Crystal record: Pd6Sb2P (P-62m)

The starting structure is a calculated one from the Alexandria database (agm003491219).

How was it computed?
We optimised the atoms and lattice with plane-wave r2SCAN in our DFT code, keeping the symmetry. We then ran the hybrid HSE06 (our DFT code) on the result. For comparison we relaxed it with PBEsol (our DFT code) and the machine-learned potential PET-MAD-S 1.6.

Computing times, on virtual CPUs of a shared Intel Xeon server
Method | k-points | One run
r2SCAN (our DFT code) | 6×6×9 | 1.8 min on 1 CPU
r2SCAN (VASP) | 6×6×9 | not given
PBEsol (our DFT code) | 6×6×9 | 1.8 min on 1 CPU
r2SCAN+SOC (our DFT code) | 6×6×9 | 3.6 min on 2 CPUs
SCAN+rVV10 (VASP) | 6×6×9 | not given
HSE06 (our DFT code) | 6×6×9 | 1.8 min on 8 CPUs
HSEsol (our DFT code) | 6×6×9 | 1.9 min on 8 CPUs
PET-MAD-S 1.6 | n/a | under 1 s on 1 CPU
One run is the wall time to compute the 9-atom cell from scratch, at fixed geometry with those k-points, plus any analysis of its bands, orbitals and charges, which differs between methods.

The formation energy's elemental references include orthorhombic P. HSE06 tends to make a metal's bands too wide and its moments too large, so a GGA is often nearer to measurement. The density of states is a broadened average over interpolated bands, and can be 20% or more from the value at the Fermi level itself.

Where are the atoms?
data_Pd6Sb2P
_symmetry_space_group_name_H-M 'P-62m'
_symmetry_Int_Tables_number 189
_cell_length_a 6.907
_cell_length_b 6.907
_cell_length_c 3.609
_cell_angle_alpha 90
_cell_angle_beta 90
_cell_angle_gamma 120
loop_
_atom_site_label
_atom_site_fract_x
_atom_site_fract_y
_atom_site_fract_z
P1 0 0 0.5
Pd1 0 0.7566 0
Pd2 0 0.3796 0.5
Sb1 0.3333 0.6667 0

What is known of its stability?
At 0 K, PBEsol finds no imaginary vibration at the zone centre.

What does the calculation predict?
Formation energy (eV/atom): r2SCAN gives −0.419, PBEsol gives −0.444, PET-MAD-S 1.6 gives −0.445
Volume per atom (Å³): r2SCAN gives 16.56, PBEsol gives 16.13, PET-MAD-S 1.6 gives 16.54
Bulk modulus (GPa): PBEsol gives 146, PET-MAD-S 1.6 gives 130
Density of states at E_F (states/eV per atom): r2SCAN gives 0.54, HSE06 gives 0.44, PBEsol gives 0.58
Highest phonon at Γ (cm⁻¹): PBEsol gives 297, PET-MAD-S 1.6 gives 272

It has no band gap in r2SCAN. It has none in HSE06 or HSEsol either.